Relaxed structures: Ga2BP3

Films of Ga2BP3 with (010) faces were cut to different thicknesses. Each has the bulk's composition, and bare surfaces. Indices refer to the conventional cell of the ordered crystal (Cm). On the cubic axes of the simpler crystal in which B and Ga aren't told apart, (010) is of the type {110}. The in-plane lattice was held at the bulk's, and all atoms relaxed.

Ga2BP3 (Cm), relaxed in PBEsol:
{"group": "Cm", "cell": {"a": 6.266, "b": 10.861, "c": 6.317, "beta": 109.19}, "sites": [["B", "4b", 0.1694, 0.3345, 0.5019], ["Ga", "2a", 0.1671, 0, 0.5003], ["Ga", "2a", 0.1691, 0.5, 0.0019], ["Ga", "4b", 0.1647, 0.1744, 0.0024], ["P", "2a", 0.263, 0.5, 0.3937], ["P", "2a", 0.2891, 0, 0.8842], ["P", "4b", 0.2789, 0.3353, 0.8349], ["P", "4b", 0.3178, 0.1879, 0.3957]]}

The (010) surface of Ga2BP3 (Cm), 5.4 Å film, relaxed in r2SCAN:
12
Lattice="6.3345 -0.0037 0 -2.0691 5.9458 0 0 0 17.0827" pbc="T T F"
P 3.47 0.966 6.463
P -0.431 4.361 6.464
Ga 5.489 2.088 6.908
B 1.255 5.085 7.143
P 0.464 1.166 8.541
Ga 2.642 1.874 8.541
P 2.396 4.277 8.541
Ga -1.577 4.825 8.541
B 1.255 5.085 9.94
Ga 5.489 2.088 10.175
P 3.47 0.966 10.62
P -0.431 4.361 10.619

The (010) surface of Ga2BP3 (Cm), 5.4 Å film, relaxed in PBEsol:
12
Lattice="6.3171 0.0001 0 -2.0599 5.9177 0 0 0 17.0827" pbc="T T F"
P 3.45 0.953 6.454
P -0.423 4.361 6.458
Ga 5.462 2.092 6.917
B 1.257 5.06 7.159
P 0.467 1.159 8.541
Ga 2.651 1.853 8.541
P 2.397 4.254 8.541
Ga -1.56 4.788 8.541
B 1.257 5.06 9.924
Ga 5.462 2.092 10.165
P 3.45 0.953 10.629
P -0.423 4.361 10.624

The (010) surface of Ga2BP3 (Cm), 10.9 Å film, relaxed in r2SCAN:
24
Lattice="6.3345 -0.0037 0 -2.0691 5.9458 0 0 0 22.5134" pbc="T T F"
P -0.41 4.39 6.377
P 3.409 1.013 6.536
Ga 5.42 2.165 6.929
B 1.218 5.119 7.194
Ga -1.654 4.901 8.354
P 0.378 1.208 8.524
Ga 2.534 1.94 8.564
P 2.369 4.323 8.584
P -0.424 4.234 10.253
B 1.472 4.887 10.37
Ga -0.65 1.928 10.461
P 3.495 1.036 10.579
P 2.46 4.009 11.935
B 2.507 1.914 12.143
Ga -1.685 4.901 12.053
P 0.611 1.261 12.261
P 3.404 1.35 13.929
Ga 1.5 4.912 13.949
P -0.656 4.181 13.989
Ga -0.62 1.928 14.16
B 2.253 2.146 15.319
Ga 4.385 5.138 15.585
P 2.374 3.986 15.978
P 0.625 1.417 16.136

The (010) surface of Ga2BP3 (Cm), 10.9 Å film, relaxed in PBEsol:
24
Lattice="6.3171 0.0001 0 -2.0599 5.9177 0 0 0 22.5134" pbc="T T F"
P -0.392 4.392 6.37
P 3.379 1.002 6.546
Ga 5.386 2.177 6.944
B 1.219 5.094 7.22
Ga -1.641 4.871 8.354
P 0.375 1.205 8.53
Ga 2.534 1.928 8.587
P 2.364 4.307 8.605
P -0.408 4.216 10.248
B 1.478 4.863 10.376
Ga -0.65 1.914 10.47
P 3.486 1.017 10.591
P 2.456 3.976 11.923
Ga -1.679 4.873 12.043
B 2.508 1.904 12.138
P 0.622 1.257 12.266
P 3.394 1.349 13.908
Ga 1.504 4.887 13.926
P -0.655 4.164 13.983
Ga -0.611 1.912 14.159
B 2.249 2.135 15.293
Ga 4.356 5.135 15.569
P 2.349 3.961 15.967
P 0.638 1.433 16.143

The (010) surface of Ga2BP3 (Cm), 16.3 Å film, relaxed in r2SCAN:
36
Lattice="6.3345 -0.0037 0 -2.0691 5.9458 0 0 0 27.944" pbc="T T F"
P -0.417 4.414 6.365
P 3.393 1.03 6.545
Ga 5.405 2.19 6.899
B 1.207 5.133 7.2
Ga -1.667 4.918 8.344
P 0.372 1.225 8.474
Ga 2.526 1.955 8.582
P 2.355 4.34 8.601
P -0.447 4.255 10.246
Ga -0.662 1.948 10.396
B 1.451 4.904 10.389
P 3.49 1.053 10.603
P 2.437 4.024 11.963
Ga -1.713 4.923 12.045
P 0.611 1.273 12.17
B 2.499 1.926 12.187
P 3.381 1.364 13.972
Ga -0.667 1.937 13.972
P -0.718 4.194 13.972
Ga 1.457 4.918 13.972
P 0.611 1.273 15.774
B 2.499 1.926 15.757
Ga -1.713 4.923 15.899
P 2.437 4.024 15.981
P 3.49 1.053 17.341
Ga -0.662 1.948 17.548
B 1.451 4.904 17.555
P -0.447 4.255 17.698
P 2.355 4.34 19.343
Ga 2.526 1.955 19.362
P 0.372 1.225 19.47
Ga -1.667 4.918 19.6
B 1.207 5.133 20.744
Ga 5.405 2.19 21.045
P 3.393 1.03 21.399
P -0.417 4.414 21.579

The (010) surface of Ga2BP3 (Cm), 16.3 Å film, relaxed in PBEsol:
36
Lattice="6.3171 0.0001 0 -2.0599 5.9177 0 0 0 27.944" pbc="T T F"
P -0.397 4.419 6.368
P 3.359 1.019 6.574
Ga 5.368 2.205 6.924
B 1.209 5.108 7.242
Ga -1.652 4.889 8.356
P 0.368 1.224 8.483
Ga 2.524 1.945 8.624
P 2.351 4.327 8.638
P -0.431 4.238 10.252
Ga -0.663 1.935 10.408
B 1.457 4.881 10.412
P 3.481 1.035 10.635
P 2.432 3.994 11.968
Ga 4.608 4.897 12.044
P 0.62 1.269 12.177
B 2.498 1.918 12.199
P 3.367 1.363 13.972
Ga -0.668 1.92 13.972
P -0.714 4.175 13.972
Ga 1.461 4.893 13.972
B 2.498 1.918 15.745
P 0.62 1.269 15.767
Ga 4.608 4.897 15.9
P 2.432 3.994 15.976
P 3.481 1.035 17.309
Ga -0.663 1.935 17.536
B 1.457 4.881 17.532
P -0.431 4.238 17.692
Ga 2.524 1.945 19.32
P 2.351 4.327 19.305
P 0.368 1.224 19.461
Ga -1.652 4.889 19.588
B 1.209 5.108 20.702
Ga 5.368 2.205 21.02
P 3.359 1.019 21.37
P -0.397 4.419 21.576
